Relaxed structures from a DFT study of interstitial Mg in ZnInGaO4 (R3m)

They can include metastable forms and reference structures, such as a clean host or a free molecule. Learned potentials proposed many of the starting structures, and made any amorphous part.

A periodic cell (Ga9In9MgO36Zn9, charge +2), relaxed in r2SCAN:
64
Lattice="-4.966 -8.6013 0 4.966 -8.6013 0 -1.6553 -4.7785 8.5883" pbc="T T T"
Zn -0.247 -11.611 0.096
Zn 1.633 -8.345 0.102
Zn -1.416 -3.029 0.11
O 1.654 -12.325 0.427
O 0.103 -9.638 0.415
O 3.203 -9.635 0.425
O -0.001 -15.312 0.511
O -3.328 -9.577 0.501
O -1.665 -6.693 0.501
O -1.79 -12.527 0.587
O 1.659 -6.548 0.587
O 0.137 -3.922 0.596
O -0.027 -17.239 2.438
O 1.66 -14.316 2.44
O -0.025 -11.494 2.393
O 3.34 -11.502 2.407
O -1.625 -8.635 2.366
O 1.654 -8.587 2.39
Ga 0.003 -15.308 2.467
Ga 1.653 -12.412 2.465
O -3.307 -11.468 2.546
Ga -3.303 -9.571 2.468
Ga 0.014 -9.579 2.488
Ga 3.288 -9.585 2.46
Ga -1.654 -6.714 2.468
O -0.013 -5.763 2.547
O -1.647 -14.355 2.578
Ga -1.686 -12.448 2.552
Ga 1.649 -6.672 2.553
Ga 0.039 -3.863 2.568
O -1.7 -18.179 4.416
O 0.024 -15.32 4.427
O 1.637 -12.397 4.421
O 0.011 -9.577 4.424
O -3.275 -9.538 4.428
O -1.666 -6.752 4.429
O -3.321 -15.352 4.481
O -4.973 -12.434 4.484
O -1.624 -12.406 4.481
In -0.003 -17.266 5.381
In -1.689 -14.331 5.403
In 1.696 -14.324 5.383
In -3.313 -11.47 5.533
In 0.006 -11.472 5.533
In 3.308 -11.481 5.533
In -1.656 -8.616 5.519
In 1.652 -8.626 5.532
In -0.01 -5.752 5.531
O -1.545 -16.207 6.649
O 0.006 -13.513 6.649
O -3.298 -13.401 6.567
O -4.974 -10.493 6.557
O -1.651 -10.512 6.58
O 1.652 -10.524 6.583
O -0.009 -7.67 6.579
O -1.687 -4.803 6.557
O -3.415 -7.601 6.657
Mg 0.013 -15.313 7.65
Zn -0.004 -19.101 8.524
Zn -3.298 -13.407 8.539
Zn -1.683 -10.544 8.532
Zn 1.681 -10.55 8.531
Zn -0.005 -7.638 8.531
Zn -1.687 -4.817 8.524

A periodic cell (Ga9In9MgO36Zn9, charge +2), relaxed in r2SCAN:
64
Lattice="-4.966 -8.6013 0 4.966 -8.6013 0 -1.6553 -4.7785 8.5883" pbc="T T T"
Zn -3.274 -11.262 0.133
Zn -0.195 -5.856 0.149
Mg -1.446 -14.415 0.213
O -1.672 -12.444 0.486
O 1.664 -12.425 0.528
O 0.019 -9.549 0.542
O 3.322 -9.548 0.524
O 1.674 -6.585 0.453
O 0.077 -3.866 0.454
O 0.137 -15.363 0.598
O -3.286 -9.44 0.593
O -1.758 -6.777 0.599
O -1.606 -14.348 2.368
O -3.296 -11.456 2.418
O 3.358 -11.48 2.417
O -0.003 -5.746 2.415
Ga -1.643 -12.419 2.499
Ga 1.693 -12.419 2.496
O 0.015 -11.478 2.499
Ga 0.029 -9.555 2.498
Ga 3.329 -9.566 2.494
O 1.682 -8.565 2.454
Ga 1.672 -6.666 2.5
Ga 0.025 -3.829 2.513
O 0.005 -17.22 2.561
Ga 0.065 -15.319 2.562
O 1.681 -14.316 2.56
Ga -3.305 -9.537 2.553
O -1.632 -8.611 2.61
Ga -1.669 -6.701 2.562
O -3.302 -15.251 4.442
O -4.938 -12.436 4.444
O -1.681 -12.442 4.438
O -1.656 -18.207 4.46
O 0.006 -15.283 4.486
O 1.719 -12.396 4.464
O -3.313 -9.613 4.484
O 0.051 -9.565 4.461
O -1.603 -6.652 4.489
In 0.023 -11.523 5.395
In -1.681 -8.58 5.385
In 1.72 -8.577 5.431
In 0.008 -17.209 5.537
In 1.674 -14.327 5.549
In -3.31 -11.485 5.544
In 3.338 -11.475 5.546
In 0.018 -5.72 5.55
In -1.636 -14.335 5.558
O -1.657 -16.251 6.579
O -3.298 -13.383 6.597
O 0.012 -13.348 6.578
O -4.959 -10.52 6.597
O -1.572 -10.481 6.63
O -3.281 -7.657 6.568
O 0.018 -7.746 6.65
O -1.633 -4.769 6.6
O 1.573 -10.449 6.723
Zn -0.038 -9.579 7.587
Zn -1.636 -16.239 8.542
Zn -3.275 -13.405 8.547
Zn 0.022 -13.351 8.547
Zn -3.288 -7.644 8.539
Zn -4.955 -10.496 8.552
Zn -1.655 -4.784 8.556

A periodic cell (Ga9In9MgO36Zn9, charge +2), relaxed in r2SCAN:
64
Lattice="-4.966 -8.6013 0 4.966 -8.6013 0 -1.6553 -4.7785 8.5883" pbc="T T T"
Zn -3.271 -11.54 0.012
Zn 0.08 -11.549 0.003
Zn -1.604 -8.654 0.006
Zn -3.272 -5.808 0.001
Zn -1.595 -14.173 0.175
Mg -4.725 -8.776 0.243
Zn 1.518 -8.791 0.175
O -0.015 -15.398 0.508
O 3.368 -9.552 0.512
O 1.776 -6.793 0.498
O 1.71 -12.49 0.583
O -1.59 -12.358 0.637
O -3.13 -9.693 0.645
O -0.056 -9.697 0.638
O -1.613 -6.759 0.565
O 0.048 -3.877 0.566
O 0.085 -17.287 2.418
Ga 0.041 -15.364 2.538
O -1.599 -14.382 2.461
O 1.694 -14.42 2.514
Ga 1.719 -12.495 2.539
O 3.375 -11.512 2.528
Ga 3.364 -9.608 2.54
O 1.695 -8.675 2.456
Ga -1.587 -6.755 2.533
O 0.082 -5.816 2.451
Ga 0.061 -3.902 2.534
Ga -1.607 -12.464 2.6
O -3.266 -11.552 2.6
O 0.065 -11.539 2.642
Ga -3.207 -9.649 2.608
Ga 0.03 -9.629 2.599
O -1.589 -8.648 2.617
Ga 1.72 -6.761 2.55
O -1.607 -18.18 4.484
O -3.243 -15.366 4.483
O 0.014 -15.373 4.483
O -4.92 -12.542 4.501
O -1.615 -12.54 4.53
O 1.736 -12.509 4.504
O -3.271 -9.618 4.529
O 0.095 -9.584 4.53
O -1.561 -6.718 4.501
In 0.013 -11.511 5.435
In 3.412 -11.511 5.45
In 1.714 -14.456 5.455
In 0.056 -17.269 5.603
In -1.614 -14.414 5.584
In -3.264 -11.54 5.586
In -1.6 -8.655 5.58
In 1.716 -8.648 5.591
In 0.066 -5.807 5.582
O -1.602 -16.306 6.641
O -3.263 -13.455 6.64
O -4.938 -10.589 6.621
O -1.588 -10.584 6.612
O -3.261 -7.685 6.621
O 0.057 -7.698 6.642
O 0.135 -13.405 6.686
O 1.713 -10.667 6.681
O -1.7 -4.788 6.766
Zn 1.685 -12.472 7.638
Zn -1.597 -10.581 8.586
Zn -3.258 -7.697 8.586

A periodic cell (Ga25In25MgO100Zn25, charge +2), relaxed in r2SCAN:
176
Lattice="-8.2766 -4.7785 8.5883 0 9.557 8.5883 -8.2766 4.7785 -8.5883" pbc="T T T"
Ga -9.946 3.817 -6.064
Ga -6.627 3.825 -6.057
O -8.31 4.763 -6.133
Ga -8.28 6.688 -6.058
O -9.958 3.814 -4.13
O -6.64 3.839 -4.108
O -8.276 6.674 -4.108
In -13.236 1.92 -3.005
In -9.939 1.92 -3.006
In -6.628 1.932 -3.018
In -3.311 1.932 -3.015
In -11.588 4.775 -3.003
In -8.283 4.78 -3.024
In -4.967 4.793 -3.048
In -9.921 7.638 -3.021
In -6.614 7.647 -3.047
In -8.264 10.51 -3.013
O -11.588 2.871 -1.956
O -8.282 2.877 -1.964
O -4.962 2.872 -1.97
O -9.93 5.733 -1.965
O -6.619 5.741 -1.976
O -8.275 8.611 -1.97
Zn -13.251 0.004 0.01
Zn -9.93 0.004 0.011
Zn -14.903 2.868 0.012
Zn -11.588 2.871 0.02
Zn -8.276 2.871 0.01
Zn -5.016 2.947 -0.014
Zn -13.241 5.743 0.012
Zn -9.935 5.743 0.01
Zn -6.625 5.735 -0.014
Zn -8.235 8.521 -0.013
Zn -3.313 0.311 0.151
Zn -9.665 11.316 0.15
O -13.25 1.912 0.56
O -9.927 1.913 0.56
O -6.6 1.906 0.556
O -3.311 2.123 0.609
O -11.588 4.789 0.559
O -8.274 4.786 0.562
O -4.961 4.821 0.576
O -6.586 7.633 0.575
O -9.933 7.676 0.556
O -8.096 10.41 0.609
O -6.585 -0.017 2.44
O -3.31 0.054 2.425
O -9.886 11.446 2.427
Ga -8.271 -0.954 2.531
Ga -4.95 -0.962 2.527
Ga -11.588 -0.948 2.532
O -13.251 0 2.506
O -9.923 0 2.507
Ga -13.243 1.914 2.527
Ga -9.931 1.914 2.527
Ga -6.618 1.91 2.531
O -14.905 2.865 2.505
O -11.587 2.871 2.499
O -8.269 2.866 2.508
Ga -14.893 4.78 2.532
Ga -11.586 4.782 2.527
Ga -8.28 4.78 2.532
Ga -4.977 4.794 2.534
Ga -1.642 4.794 2.534
O -13.24 5.747 2.504
O -9.932 5.747 2.506
O -6.627 5.733 2.53
Ga -6.616 7.632 2.534
Ga -3.31 7.649 2.532
Ga -13.239 7.654 2.531
Ga -9.935 7.654 2.531
O -11.586 8.644 2.453
Ga -11.587 10.533 2.524
Ga -4.949 10.52 2.534
Ga -3.31 1.986 2.588
O -4.982 2.893 2.559
O -1.639 2.894 2.562
O -3.31 5.734 2.576
O -8.264 8.577 2.557
O -4.969 8.606 2.574
Ga -8.214 10.479 2.588
O -6.592 11.474 2.557
O -4.944 -0.964 4.46
O -11.588 -0.944 4.483
O -8.257 -0.939 4.479
O -13.241 1.919 4.473
O -9.936 1.918 4.474
O -6.623 1.892 4.479
O -3.312 1.911 4.506
O -14.892 4.78 4.483
O -11.589 4.78 4.474
O -8.284 4.78 4.483
O -4.998 4.794 4.507
O -1.624 4.795 4.508
O -6.629 7.618 4.508
O -13.224 7.66 4.481
O -9.952 7.661 4.481
O -3.312 7.651 4.504
O -11.588 10.546 4.458
O -8.28 10.519 4.507
O -4.942 10.539 4.508
In -9.932 0.013 5.54
In -11.589 2.873 5.55
In -8.285 2.867 5.539
In -13.236 5.735 5.541
In -9.942 5.735 5.541
In -3.312 5.691 5.462
In -5.009 8.63 5.466
In -1.615 8.63 5.463
In -8.272 -2.846 5.567
In -6.616 0.001 5.57
In -4.979 2.859 5.567
In -6.636 5.731 5.574
In -14.882 8.602 5.567
In -11.588 8.614 5.565
In -8.294 8.603 5.571
O -9.935 -1.907 6.618
O -6.618 -1.903 6.625
O -11.587 0.961 6.612
O -8.28 0.961 6.614
O -4.968 0.954 6.625
O -13.244 3.829 6.613
O -9.933 3.828 6.612
O -6.625 3.829 6.619
O -3.312 3.834 6.606
O -14.901 6.692 6.619
O -11.589 6.693 6.615
O -8.276 6.69 6.62
O -13.238 9.564 6.624
O -9.94 9.564 6.625
O -6.617 9.559 6.61
O -4.857 6.757 6.719
O -1.768 6.758 6.719
O -3.311 9.434 6.719
Mg -3.31 7.649 7.734
Zn -9.884 -1.832 8.573
Zn -11.586 0.974 8.571
Zn -8.273 0.957 8.577
Zn -6.666 3.743 8.574
Zn -13.231 3.821 8.572
Zn -9.943 3.82 8.571
Zn -3.312 3.861 8.574
Zn -14.807 6.698 8.576
Zn -11.588 6.701 8.577
Zn -8.37 6.696 8.576
Zn -6.595 9.545 8.582
Zn -0.031 9.543 8.574
Zn -5.235 6.54 8.737
O -8.302 -2.876 9.145
O -4.969 2.898 9.146
O -3.31 5.87 9.062
O -4.848 8.536 9.058
O -1.769 8.537 9.061
O -14.922 8.591 9.145
O -8.259 8.589 9.145
O -9.935 0.041 9.165
O -6.625 0.006 9.15
O -11.587 2.872 9.173
O -8.313 2.853 9.166
O -6.802 5.631 9.197
O -13.211 5.718 9.164
O -9.966 5.715 9.166
O -11.59 8.604 9.152
O -5.01 6.668 11.014
O -8.269 0.954 11.116
Ga -8.281 2.853 11.123
O -6.633 3.799 11.149
Ga -9.949 5.741 11.123
O -11.587 6.701 11.118
O -8.304 6.695 11.146
O -9.928 3.827 11.165
Ga -6.682 5.701 11.175
O -8.272 2.838 13.096
O -6.618 5.741 13.094
O -9.958 5.761 13.095
O -8.283 4.78 15.194

A periodic cell (Ga25In25MgO100Zn25, charge +2), relaxed in r2SCAN:
176
Lattice="-8.2766 -4.7785 8.5883 0 9.557 8.5883 -8.2766 4.7785 -8.5883" pbc="T T T"
Ga -9.929 3.828 -6.061
Ga -6.622 3.831 -6.068
O -8.277 4.794 -6.085
Ga -8.277 6.699 -6.063
O -9.927 3.831 -4.111
O -6.623 3.833 -4.123
O -8.264 6.712 -4.115
In -9.926 1.918 -3.054
In -6.624 1.924 -3.053
In -3.322 1.917 -3.055
In -8.268 4.788 -3.055
In -4.978 4.787 -3.052
In -13.234 1.909 -3.025
In -11.568 4.78 -3.017
In -9.915 7.657 -3.025
In -6.622 7.663 -3.034
In -8.272 10.53 -3.014
O -11.587 2.88 -1.975
O -8.278 2.88 -1.988
O -4.97 2.878 -1.987
O -9.931 5.744 -1.976
O -6.623 5.746 -1.982
O -8.268 8.619 -1.975
Zn -13.247 0.016 0.002
Zn -9.939 0.008 -0.016
Zn -6.624 0.03 -0.026
Zn -11.545 2.822 -0.013
Zn -1.697 2.809 -0.014
Zn -8.268 2.87 -0.032
Zn -4.975 2.871 -0.029
Zn -9.853 5.739 -0.014
Zn -6.618 5.755 -0.019
Zn -3.392 5.755 -0.015
Zn -8.282 8.614 0.002
Zn -6.627 11.483 0.008
Mg -13.046 5.631 0.22
O -13.241 1.947 0.547
O -9.951 7.644 0.548
O -9.898 1.91 0.569
O -6.622 1.927 0.58
O -3.347 1.905 0.569
O -11.433 4.706 0.592
O -8.242 4.764 0.567
O -4.994 4.766 0.568
O -6.624 7.657 0.555
O -8.286 10.524 0.551
O -13.203 5.72 2.368
Ga -11.593 -0.95 2.525
Ga -8.289 -0.937 2.527
Ga -4.954 -0.933 2.528
O -13.245 0.016 2.497
O -9.939 0.002 2.517
O -3.304 0.006 2.525
Ga -13.246 1.921 2.523
Ga -9.929 1.901 2.523
Ga -6.62 1.919 2.525
Ga -3.316 1.903 2.528
O -11.576 2.849 2.544
O -14.9 2.905 2.46
O -1.669 2.852 2.543
Ga -14.903 4.795 2.526
Ga -8.255 4.794 2.52
Ga -4.98 4.791 2.526
O -9.898 5.749 2.546
O -3.336 5.748 2.538
O -6.617 5.754 2.518
Ga -13.254 7.653 2.525
Ga -9.935 7.656 2.523
Ga -6.622 7.66 2.525
Ga -3.308 7.656 2.524
O -11.614 8.596 2.456
O -8.284 8.608 2.496
O -4.961 8.608 2.498
Ga -11.589 10.519 2.525
Ga -8.278 10.521 2.52
Ga -4.967 10.521 2.519
O -9.939 11.473 2.502
O -6.624 11.477 2.494
O -6.622 0.007 2.574
O -8.279 2.877 2.583
O -4.963 2.877 2.575
Ga -11.52 4.752 2.563
Ga -1.712 4.755 2.576
O -11.599 -0.949 4.475
O -8.312 -0.935 4.497
O -4.932 -0.931 4.504
O -13.263 1.93 4.472
O -9.951 1.884 4.491
O -6.616 1.92 4.504
O -3.304 1.886 4.503
O -14.892 4.82 4.452
O -11.6 4.798 4.482
O -8.253 4.824 4.491
O -4.99 4.816 4.496
O -1.653 4.793 4.494
O -13.267 7.637 4.451
O -9.95 7.671 4.472
O -6.624 7.671 4.475
O -3.298 7.669 4.473
O -11.591 10.506 4.474
O -8.278 10.525 4.466
O -4.971 10.527 4.464
In -8.329 2.909 5.42
In -6.621 -0.04 5.456
In -4.921 2.905 5.455
In -8.281 8.627 5.538
In -4.967 8.627 5.534
In -8.293 -2.868 5.56
In -9.958 -0.001 5.563
In -11.61 2.877 5.552
In -13.248 5.749 5.582
In -9.942 5.766 5.551
In -6.623 5.774 5.56
In -3.307 5.767 5.56
In -14.901 8.607 5.572
In -11.593 8.611 5.555
In -1.655 8.613 5.555
O -9.94 -1.899 6.612
O -6.626 -1.896 6.596
O -11.592 0.966 6.611
O -13.25 3.837 6.614
O -9.931 3.834 6.582
O -3.316 3.837 6.597
O -14.9 6.704 6.622
O -11.594 6.708 6.615
O -8.278 6.708 6.609
O -4.971 6.709 6.611
O -1.652 6.71 6.615
O -13.245 9.559 6.614
O -9.935 9.572 6.609
O -6.623 9.575 6.604
O -3.315 9.572 6.606
O -8.202 1.022 6.682
O -5.071 1.029 6.75
O -6.631 3.747 6.682
Zn -6.655 1.949 7.643
Zn -8.28 -4.767 8.588
Zn -6.628 -1.887 8.565
Zn -13.245 3.838 8.589
Zn -9.924 3.829 8.553
Zn -3.325 3.831 8.566
Zn -11.59 6.702 8.59
Zn -1.658 6.702 8.589
Zn -8.324 6.771 8.57
Zn -4.924 6.774 8.572
Zn -3.309 9.564 8.568
Zn -8.499 0.821 8.741
Zn -6.614 4.104 8.746
O -8.283 -2.838 9.139
O -6.624 0.097 9.072
O -8.207 2.837 9.071
O -5.046 2.836 9.07
O -11.574 2.873 9.137
O -13.243 5.746 9.139
O -9.918 5.737 9.136
O -3.331 5.741 9.138
O -14.902 8.621 9.14
O -11.589 8.615 9.143
O -1.661 8.615 9.145
O -10.09 -0.077 9.183
O -6.623 5.932 9.184
O -8.272 8.652 9.157
O -4.973 8.654 9.159
O -8.314 0.945 11.017
O -9.906 3.816 11.047
O -6.625 3.875 11.017
Ga -8.27 2.87 11.115
Ga -9.933 5.739 11.111
O -11.583 6.694 11.086
O -8.294 6.72 11.127
O -4.951 6.724 11.131
Ga -6.623 5.809 11.164
O -8.258 2.867 13.046
O -9.936 5.729 13.06
O -6.624 5.743 13.083
O -8.281 4.785 15.202

A periodic cell (Ga9In9MgO36Zn9, charge +1, net moment 1 μB), relaxed in HSE06:
64
Lattice="-4.966 -8.6013 0 4.966 -8.6013 0 -1.6553 -4.7785 8.5883" pbc="T T T"
Zn -0.241 -11.609 0.098
Zn 1.642 -8.347 0.102
Zn -1.415 -3.027 0.101
O 1.656 -12.326 0.427
O 0.104 -9.634 0.414
O 3.209 -9.635 0.427
O -0.005 -15.307 0.516
O -3.327 -9.577 0.503
O -1.661 -6.692 0.504
O -1.785 -12.521 0.589
O 1.66 -6.553 0.589
O 0.134 -3.917 0.596
O -0.026 -17.238 2.443
O 1.659 -14.319 2.445
O -0.025 -11.495 2.396
O 3.336 -11.5 2.41
O -1.626 -8.634 2.373
O 1.653 -8.589 2.394
Ga 0 -15.308 2.47
Ga 1.653 -12.416 2.464
O -3.31 -11.468 2.547
Ga -3.303 -9.573 2.47
Ga 0.013 -9.58 2.487
Ga 3.289 -9.584 2.464
Ga -1.652 -6.713 2.47
O -0.014 -5.759 2.549
O -1.651 -14.353 2.586
Ga -1.688 -12.447 2.551
Ga 1.646 -6.673 2.552
Ga 0.035 -3.859 2.564
O -1.698 -18.176 4.422
O 0.024 -15.321 4.429
O 1.635 -12.403 4.422
O 0.012 -9.58 4.423
O -3.278 -9.539 4.432
O -1.669 -6.752 4.433
O -3.321 -15.349 4.481
O -4.973 -12.436 4.482
O -1.624 -12.41 4.481
In -0.002 -17.264 5.391
In -1.686 -14.333 5.409
In 1.693 -14.327 5.391
In -3.312 -11.473 5.536
In 0.005 -11.471 5.537
In 3.307 -11.482 5.534
In -1.653 -8.62 5.521
In 1.648 -8.628 5.536
In -0.01 -5.753 5.536
O -4.974 -10.499 6.547
O -1.685 -4.802 6.546
O -1.547 -16.209 6.645
O 0.007 -13.515 6.645
O -3.298 -13.402 6.555
O -1.652 -10.515 6.572
O 1.653 -10.527 6.574
O -0.01 -7.67 6.571
O -3.413 -7.604 6.653
Mg 0.012 -15.313 7.646
Zn -0.003 -19.102 8.52
Zn -3.296 -13.406 8.534
Zn 3.283 -13.411 8.519
Zn -1.679 -10.539 8.529
Zn 1.677 -10.542 8.527
Zn -0.004 -7.638 8.529

A periodic cell (Ga9In9MgO36Zn9, charge +1, net moment 1 μB), relaxed in DD-RSH-CAM:
64
Lattice="-4.966 -8.6013 0 4.966 -8.6013 0 -1.6553 -4.7785 8.5883" pbc="T T T"
Zn -0.221 -11.602 0.113
Zn 1.645 -8.368 0.116
Zn -1.435 -3.013 0.115
O 1.656 -12.319 0.438
O 0.109 -9.637 0.424
O 3.204 -9.636 0.437
O -0.012 -15.302 0.524
O -3.323 -9.585 0.512
O -1.652 -6.691 0.512
O -1.771 -12.51 0.594
O 1.657 -6.571 0.595
O 0.117 -3.907 0.603
O -0.028 -17.239 2.438
O 1.659 -14.318 2.438
O -0.024 -11.493 2.403
O 3.331 -11.496 2.419
O -1.625 -8.635 2.383
O 1.651 -8.591 2.403
Ga -0.001 -15.307 2.472
Ga 1.652 -12.419 2.474
O -3.306 -11.469 2.546
Ga -3.305 -9.573 2.471
Ga 0.012 -9.58 2.492
Ga 3.29 -9.581 2.474
Ga -1.653 -6.711 2.472
O -0.011 -5.762 2.546
O -1.652 -14.353 2.576
Ga -1.687 -12.451 2.552
Ga 1.649 -6.672 2.552
Ga 0.035 -3.859 2.565
O -1.694 -18.171 4.426
O 0.022 -15.321 4.425
O 1.633 -12.408 4.426
O 0.009 -9.579 4.423
O -3.283 -9.538 4.432
O -1.672 -6.749 4.433
O -3.317 -15.347 4.48
O -4.973 -12.437 4.473
O -1.624 -12.415 4.479
In -0.003 -17.262 5.397
In -1.685 -14.334 5.415
In 1.691 -14.327 5.396
In -3.317 -11.477 5.531
In 0.006 -11.476 5.521
In 3.309 -11.484 5.527
In -1.657 -8.617 5.507
In 1.65 -8.629 5.521
In -0.01 -5.749 5.531
O -3.305 -13.399 6.542
O -4.973 -10.508 6.537
O -1.677 -4.799 6.537
O -1.534 -16.199 6.643
O 0.007 -13.533 6.644
O -1.648 -10.514 6.552
O 1.649 -10.525 6.559
O -0.009 -7.675 6.552
O -3.428 -7.594 6.654
Mg 0.008 -15.311 7.623
Zn -3.297 -13.404 8.533
Zn -4.967 -10.504 8.521
Zn -1.667 -10.53 8.527
Zn 1.664 -10.534 8.527
Zn -0.005 -7.652 8.527
Zn -1.679 -4.808 8.521

A periodic cell (Ga9In9MgO36Zn9, charge +2), relaxed in HSE06:
64
Lattice="-4.966 -8.6013 0 4.966 -8.6013 0 -1.6553 -4.7785 8.5883" pbc="T T T"
Zn -0.235 -11.605 0.097
Zn 1.64 -8.353 0.101
Zn -1.422 -3.022 0.104
O 1.656 -12.322 0.43
O 0.105 -9.634 0.418
O 3.206 -9.635 0.429
O -0.005 -15.306 0.52
O -3.325 -9.577 0.508
O -1.66 -6.694 0.508
O -1.781 -12.516 0.589
O 1.658 -6.558 0.588
O 0.129 -3.915 0.601
O -0.027 -17.24 2.445
O 1.66 -14.319 2.446
O -0.022 -11.495 2.405
O 3.333 -11.498 2.419
O -1.623 -8.636 2.383
O 1.653 -8.592 2.402
Ga 0 -15.308 2.473
Ga 1.653 -12.419 2.469
Ga -3.303 -9.574 2.471
Ga 0.013 -9.581 2.492
Ga 3.29 -9.583 2.468
Ga -1.651 -6.713 2.471
O -1.65 -14.355 2.582
Ga -1.686 -12.45 2.552
O -3.306 -11.469 2.554
Ga 1.648 -6.674 2.552
O -0.011 -5.763 2.555
Ga 0.036 -3.86 2.567
O -1.698 -18.175 4.424
O 0.021 -15.32 4.431
O 1.635 -12.403 4.425
O 0.011 -9.58 4.424
O -3.279 -9.541 4.433
O -1.668 -6.752 4.433
O -3.319 -15.35 4.481
O -4.973 -12.437 4.48
O -1.624 -12.411 4.481
In -0.003 -17.264 5.391
In -1.689 -14.332 5.411
In 1.693 -14.327 5.391
In -3.315 -11.474 5.531
In 0.005 -11.474 5.525
In 3.308 -11.483 5.528
In -1.654 -8.619 5.51
In 1.649 -8.627 5.524
In -0.011 -5.752 5.53
O -4.975 -10.501 6.546
O -1.683 -4.8 6.546
O -1.547 -16.205 6.64
O 0.005 -13.516 6.64
O -3.304 -13.399 6.552
O -1.651 -10.514 6.564
O 1.65 -10.525 6.568
O -0.009 -7.672 6.564
O -3.416 -7.6 6.65
Mg 0.011 -15.311 7.635
Zn -0.003 -19.101 8.521
Zn -3.298 -13.405 8.531
Zn 3.282 -13.411 8.521
Zn -1.679 -10.537 8.525
Zn 1.675 -10.541 8.526
Zn -0.006 -7.64 8.525

A periodic cell (Ga9In9MgO36Zn9, charge +1, atomic moments summing to 0.7 μB), relaxed in HSE06:
64
Lattice="-4.966 -8.6013 0 4.966 -8.6013 0 -1.6553 -4.7785 8.5883" pbc="T T T"
Zn -0.243 -11.61 0.097
Zn 1.642 -8.344 0.1
Zn -1.413 -3.028 0.1
O 1.656 -12.324 0.426
O 0.106 -9.635 0.414
O 3.207 -9.635 0.426
O -0.004 -15.307 0.518
O -3.327 -9.575 0.504
O -1.663 -6.693 0.505
O -1.787 -12.522 0.592
O 1.66 -6.55 0.592
O 0.137 -3.919 0.599
O -0.027 -17.239 2.444
O 1.659 -14.318 2.446
O -0.025 -11.495 2.398
O 3.337 -11.5 2.411
O -1.626 -8.635 2.375
O 1.653 -8.588 2.396
Ga 0 -15.308 2.471
Ga 1.653 -12.415 2.464
O -3.31 -11.467 2.55
Ga -3.303 -9.572 2.471
Ga 0.013 -9.58 2.488
Ga 3.288 -9.584 2.464
Ga -1.652 -6.714 2.471
O -1.651 -14.353 2.588
Ga -1.688 -12.446 2.553
Ga 1.646 -6.673 2.553
O -0.015 -5.76 2.551
Ga 0.036 -3.859 2.565
O -1.698 -18.177 4.42
O 0.024 -15.322 4.429
O 1.635 -12.401 4.421
O 0.011 -9.58 4.422
O -3.278 -9.539 4.432
O -1.669 -6.753 4.432
O -3.321 -15.352 4.48
O -4.973 -12.436 4.481
O -1.624 -12.408 4.481
In -0.003 -17.263 5.39
In -1.686 -14.334 5.407
In 1.692 -14.327 5.39
In -3.313 -11.472 5.535
In 0.005 -11.472 5.537
In 3.307 -11.482 5.533
In -1.653 -8.62 5.521
In 1.649 -8.629 5.535
In -0.01 -5.754 5.533
O -4.974 -10.497 6.546
O -1.686 -4.803 6.544
O -1.548 -16.209 6.644
O 0.006 -13.514 6.645
O -3.298 -13.402 6.553
O -1.653 -10.515 6.57
O 1.655 -10.527 6.572
O -0.009 -7.67 6.569
O -3.413 -7.604 6.652
Mg 0.011 -15.312 7.645
Zn -0.004 -19.101 8.52
Zn -3.295 -13.406 8.533
Zn 3.281 -13.411 8.518
Zn -1.681 -10.541 8.528
Zn 1.678 -10.543 8.526
Zn -0.004 -7.636 8.527

A periodic cell (Ga9In9MgO36Zn9, charge +2), relaxed in DD-RSH-CAM:
64
Lattice="-4.966 -8.6013 0 4.966 -8.6013 0 -1.6553 -4.7785 8.5883" pbc="T T T"
Zn -0.207 -11.594 0.133
Zn 1.631 -8.382 0.141
Zn -1.425 -3.005 0.135
O 1.666 -12.313 0.435
O 0.098 -9.634 0.43
O 3.202 -9.635 0.437
O 0.004 -15.305 0.524
O -3.309 -9.587 0.512
O -1.643 -6.7 0.511
O -1.761 -12.52 0.592
O 1.665 -6.574 0.594
O 0.129 -3.915 0.606
O -0.033 -17.241 2.413
O 1.661 -14.31 2.413
O -0.018 -11.491 2.405
O 3.334 -11.495 2.417
O -1.63 -8.631 2.393
O 1.648 -8.598 2.404
Ga 0.002 -15.306 2.469
Ga 1.655 -12.414 2.472
O -3.303 -11.471 2.548
Ga -3.307 -9.576 2.466
Ga 0.005 -9.578 2.503
Ga 3.287 -9.582 2.474
Ga -1.651 -6.708 2.467
O -0.008 -5.764 2.549
O -1.648 -14.358 2.559
Ga -1.684 -12.455 2.55
Ga 1.651 -6.673 2.553
Ga 0.039 -3.862 2.565
O -1.705 -18.165 4.426
O 0.025 -15.323 4.419
O 1.623 -12.405 4.425
O 0.001 -9.577 4.424
O -3.299 -9.535 4.429
O -1.681 -6.739 4.43
O -3.317 -15.349 4.477
O -4.986 -12.429 4.472
O -1.625 -12.42 4.475
In -0.011 -17.261 5.398
In -1.69 -14.336 5.414
In 1.686 -14.325 5.396
In -3.322 -11.473 5.523
In -0.003 -11.473 5.514
In 3.299 -11.481 5.527
In -1.663 -8.615 5.497
In 1.638 -8.626 5.516
In -0.018 -5.746 5.526
O -3.31 -13.396 6.535
O -4.984 -10.499 6.539
O -1.656 -10.512 6.545
O -0.014 -7.672 6.549
O -1.689 -4.793 6.541
O -1.536 -16.193 6.646
O -0.001 -13.535 6.643
O 1.641 -10.523 6.555
O -3.423 -7.594 6.647
Mg 0.024 -15.316 7.607
Zn -3.282 -13.408 8.542
Zn 1.685 -10.552 8.54
Zn -4.958 -10.496 8.543
Zn -1.651 -10.545 8.532
Zn 0.016 -7.662 8.54
Zn -1.675 -4.806 8.547
